Relaxed structures: Mo2SiGe3

One point defect at a time was put into Mo2SiGe3: Si vacancy; Ge interstitial. The perfect cell has 24 atoms. Its lattice was held, and the atoms relaxed.

Mo2SiGe3 (Pmc21), relaxed in PBEsol (GPAW):
{"group": "Pmc2_1", "cell": {"a": 3.415, "b": 8.486, "c": 6.247}, "sites": [["Ge", "2a", 0, 0.1195, 0.5616], ["Ge", "2b", 0.5, 0.211, 0.8695], ["Ge", "2b", 0.5, 0.3805, 0.433], ["Mo", "2a", 0, 0.4229, 0.7516], ["Mo", "2b", 0.5, 0.0804, 0.2472], ["Si", "2a", 0, 0.2908, 0.1371]]}

A neutral Si vacancy in Mo2SiGe3 (Pmc21), 24-atom cell, relaxed in PBEsol (GPAW):
23
Lattice="-6.8301 0 0 3.4151 0 6.2472 0 8.4861 0" pbc="T T T"
Ge -5.123 1.012 0.393
Ge -1.708 1.053 0.435
Si -5.123 6.032 0.839
Si -1.708 6.01 0.869
Mo -5.123 3.611 1.449
Mo -3.419 7.816 1.549
Mo 0.004 7.816 1.549
Mo -1.708 3.592 1.568
Ge -3.568 1.852 2.412
Ge 0.153 1.852 2.412
Ge -3.45 5.236 2.684
Ge 0.035 5.236 2.684
Ge -1.708 7.464 3.544
Ge 1.708 7.523 3.537
Si -1.708 2.478 3.922
Mo -3.39 0.669 4.668
Mo -0.025 0.669 4.668
Mo -1.708 4.887 4.691
Mo 1.708 4.855 4.713
Ge -3.432 6.694 5.429
Ge 0.017 6.694 5.429
Ge -3.435 3.159 5.772
Ge 0.02 3.159 5.772

A neutral Ge interstitial in Mo2SiGe3 (Pmc21), 24-atom cell, relaxed in PBEsol (GPAW):
25
Lattice="-6.8301 0 0 3.4151 0 6.2472 0 8.4861 0" pbc="T T T"
Ge -1.708 8.468 0.136
Ge -5.123 1.095 0.338
Si -5.123 5.987 0.77
Si -1.708 6.052 0.819
Mo -5.123 3.621 1.532
Mo -1.708 3.679 1.548
Mo -3.577 7.761 1.513
Mo 0.162 7.761 1.513
Ge -3.319 1.751 2.159
Ge -0.096 1.751 2.159
Ge -3.456 5.329 2.631
Ge 0.041 5.329 2.631
Ge -1.708 7.546 3.381
Ge 1.708 7.475 3.517
Ge 1.708 2.537 3.712
Si -1.708 2.539 3.883
Mo -1.708 4.986 4.516
Mo -3.384 0.748 4.606
Mo -0.031 0.748 4.606
Mo 1.708 4.993 4.662
Ge -3.342 6.73 5.345
Ge -0.073 6.73 5.345
Ge -3.244 3.512 5.804
Ge -0.171 3.512 5.804
Si 1.708 2.144 6.014
